Crystal record: ZnTiCO (R3m)

This crystal was built from ZnTiCS (R3m; itself made from InAs by substitution) by replacing S by O.

Method
The DFT code relaxed the cell in PBE, with the DFT code's soft PAW datasets, plane waves to 420 eV, Gaussian smearing of 0.1 eV. A copy was also relaxed with r2SCAN.

Computing times, on virtual CPUs of a shared Intel Xeon (Granite Rapids) server
Method | k-points | One run
PBE | 9×9×9 | 28 s on 1 CPU
r2SCAN | 9×9×9 | 22 s on 1 CPU
One run is the wall time to compute the 4-atom cell from scratch, at fixed geometry with those k-points, plus any analysis of its bands, orbitals and charges, which differs between methods.

The formation energy's elemental references include diamond-cubic C.

Properties
Property | PBE | r2SCAN
Band gap (eV) | 0.00 | 0.19
Formation energy (eV/atom) | −0.790 | −0.953
Volume per atom (Å³) | 12.86 | 12.40
Bulk modulus (GPa) | 90 | n/a
Shear modulus (GPa) | 36 | n/a
Highest TO phonon at Γ (cm⁻¹) | 733 | n/a

It has no band gap in PBE. The machine-learned potential SevenNet-l3i5 has no result, as it relaxes the crystal to another structure.

Stability
At 0 K, PBE finds no imaginary vibration at the zone centre.

Structure
The crystal is trigonal (R3m). Its primitive cell in extended XYZ format, in Å:
4
Lattice="-3.4161 0 0 1.708 -2.9584 0 1.708 0.9861 5.0884" pbc="T T T"
C 0 0 0.029
O -1.708 -0.986 2.312
Ti 0 0 1.865
Zn 1.708 -0.986 4.698

Ti has 1 C at 1.84 and 3 O at 2.02 Å; Zn has 3 C at 2.02 Å.